Relaxed structures: Co3Ni

Hydrostatic pressure was applied to Co3Ni. The atoms and the lattice relaxed at each pressure.

Co3Ni (Pm-3m), spin-polarized, relaxed in revTPSS (VASP):
{"group": "Pm-3m", "cell": {"a": 3.468}, "sites": [["Co", "3c", 0, 0.5, 0.5], ["Ni", "1a", 0, 0, 0]]}

Co3Ni (Pm-3m), spin-polarized, relaxed in HSE06 (our DFT code):
{"group": "Pm-3m", "cell": {"a": 3.539}, "sites": [["Co", "3c", 0, 0.5, 0.5], ["Ni", "1a", 0, 0, 0]]}

Co3Ni (Pm-3m), at 1.5 GPa, spin-polarized, relaxed in r2SCAN (our DFT code):
{"group": "Pm-3m", "cell": {"a": 3.49}, "sites": [["Co", "3c", 0, 0.5, 0.5], ["Ni", "1a", 0, 0, 0]]}

Co3Ni (Pm-3m), at 1.5 GPa, spin-polarized, relaxed in PBEsol (VASP):
{"group": "Pm-3m", "cell": {"a": 3.455}, "sites": [["Co", "3c", 0, 0.5, 0.5], ["Ni", "1a", 0, 0, 0]]}

Co3Ni (Pm-3m), at 1.5 GPa, spin-polarized, relaxed in LDA (our DFT code):
{"group": "Pm-3m", "cell": {"a": 3.418}, "sites": [["Co", "3c", 0, 0.5, 0.5], ["Ni", "1a", 0, 0, 0]]}

Co3Ni (Pm-3m), at 1.5 GPa, spin-polarized, relaxed in revTPSS (VASP):
{"group": "Pm-3m", "cell": {"a": 3.461}, "sites": [["Co", "3c", 0, 0.5, 0.5], ["Ni", "1a", 0, 0, 0]]}

Co3Ni (Pm-3m), at 1.5 GPa, spin-polarized, relaxed in HSE06 (our DFT code):
{"group": "Pm-3m", "cell": {"a": 3.528}, "sites": [["Co", "3c", 0, 0.5, 0.5], ["Ni", "1a", 0, 0, 0]]}

Co3Ni (Pm-3m), at 1.5 GPa, spin-polarized, relaxed in HISS (our DFT code):
{"group": "Pm-3m", "cell": {"a": 3.566}, "sites": [["Co", "3c", 0, 0.5, 0.5], ["Ni", "1a", 0, 0, 0]]}

Co3Ni (Pm-3m), at 3 GPa, spin-polarized, relaxed in r2SCAN (our DFT code):
{"group": "Pm-3m", "cell": {"a": 3.483}, "sites": [["Co", "3c", 0, 0.5, 0.5], ["Ni", "1a", 0, 0, 0]]}

Co3Ni (Pm-3m), at 3 GPa, spin-polarized, relaxed in PBEsol (VASP):
{"group": "Pm-3m", "cell": {"a": 3.448}, "sites": [["Co", "3c", 0, 0.5, 0.5], ["Ni", "1a", 0, 0, 0]]}

Co3Ni (Pm-3m), at 3 GPa, spin-polarized, relaxed in LDA (our DFT code):
{"group": "Pm-3m", "cell": {"a": 3.412}, "sites": [["Co", "3c", 0, 0.5, 0.5], ["Ni", "1a", 0, 0, 0]]}

Co3Ni (Pm-3m), at 3 GPa, spin-polarized, relaxed in revTPSS (VASP):
{"group": "Pm-3m", "cell": {"a": 3.455}, "sites": [["Co", "3c", 0, 0.5, 0.5], ["Ni", "1a", 0, 0, 0]]}

Co3Ni (Pm-3m), at 3 GPa, spin-polarized, relaxed in HSE06 (our DFT code):
{"group": "Pm-3m", "cell": {"a": 3.519}, "sites": [["Co", "3c", 0, 0.5, 0.5], ["Ni", "1a", 0, 0, 0]]}

Co3Ni (Pm-3m), at 3 GPa, spin-polarized, relaxed in HISS (our DFT code):
{"group": "Pm-3m", "cell": {"a": 3.543}, "sites": [["Co", "3c", 0, 0.5, 0.5], ["Ni", "1a", 0, 0, 0]]}

Co3Ni (Pm-3m), at 4.5 GPa, spin-polarized, relaxed in r2SCAN (our DFT code):
{"group": "Pm-3m", "cell": {"a": 3.475}, "sites": [["Co", "3c", 0, 0.5, 0.5], ["Ni", "1a", 0, 0, 0]]}

Co3Ni (Pm-3m), at 4.5 GPa, spin-polarized, relaxed in PBEsol (VASP):
{"group": "Pm-3m", "cell": {"a": 3.442}, "sites": [["Co", "3c", 0, 0.5, 0.5], ["Ni", "1a", 0, 0, 0]]}

Co3Ni (Pm-3m), at 4.5 GPa, spin-polarized, relaxed in LDA (our DFT code):
{"group": "Pm-3m", "cell": {"a": 3.406}, "sites": [["Co", "3c", 0, 0.5, 0.5], ["Ni", "1a", 0, 0, 0]]}

Co3Ni (Pm-3m), at 4.5 GPa, spin-polarized, relaxed in revTPSS (VASP):
{"group": "Pm-3m", "cell": {"a": 3.448}, "sites": [["Co", "3c", 0, 0.5, 0.5], ["Ni", "1a", 0, 0, 0]]}

Co3Ni (Pm-3m), at 4.5 GPa, spin-polarized, relaxed in HSE06 (our DFT code):
{"group": "Pm-3m", "cell": {"a": 3.51}, "sites": [["Co", "3c", 0, 0.5, 0.5], ["Ni", "1a", 0, 0, 0]]}

Co3Ni (Pm-3m), at 4.5 GPa, spin-polarized, relaxed in HISS (our DFT code):
{"group": "Pm-3m", "cell": {"a": 3.53}, "sites": [["Co", "3c", 0, 0.5, 0.5], ["Ni", "1a", 0, 0, 0]]}

Co3Ni (Pm-3m), at 6 GPa, spin-polarized, relaxed in r2SCAN (our DFT code):
{"group": "Pm-3m", "cell": {"a": 3.468}, "sites": [["Co", "3c", 0, 0.5, 0.5], ["Ni", "1a", 0, 0, 0]]}

Co3Ni (Pm-3m), at 6 GPa, spin-polarized, relaxed in PBEsol (VASP):
{"group": "Pm-3m", "cell": {"a": 3.435}, "sites": [["Co", "3c", 0, 0.5, 0.5], ["Ni", "1a", 0, 0, 0]]}

Co3Ni (Pm-3m), at 6 GPa, spin-polarized, relaxed in LDA (our DFT code):
{"group": "Pm-3m", "cell": {"a": 3.4}, "sites": [["Co", "3c", 0, 0.5, 0.5], ["Ni", "1a", 0, 0, 0]]}

Co3Ni (Pm-3m), at 6 GPa, spin-polarized, relaxed in revTPSS (VASP):
{"group": "Pm-3m", "cell": {"a": 3.442}, "sites": [["Co", "3c", 0, 0.5, 0.5], ["Ni", "1a", 0, 0, 0]]}

Co3Ni (Pm-3m), at 6 GPa, spin-polarized, relaxed in HSE06 (our DFT code):
{"group": "Pm-3m", "cell": {"a": 3.502}, "sites": [["Co", "3c", 0, 0.5, 0.5], ["Ni", "1a", 0, 0, 0]]}

Co3Ni (Pm-3m), at 6 GPa, spin-polarized, relaxed in HISS (our DFT code):
{"group": "Pm-3m", "cell": {"a": 3.518}, "sites": [["Co", "3c", 0, 0.5, 0.5], ["Ni", "1a", 0, 0, 0]]}
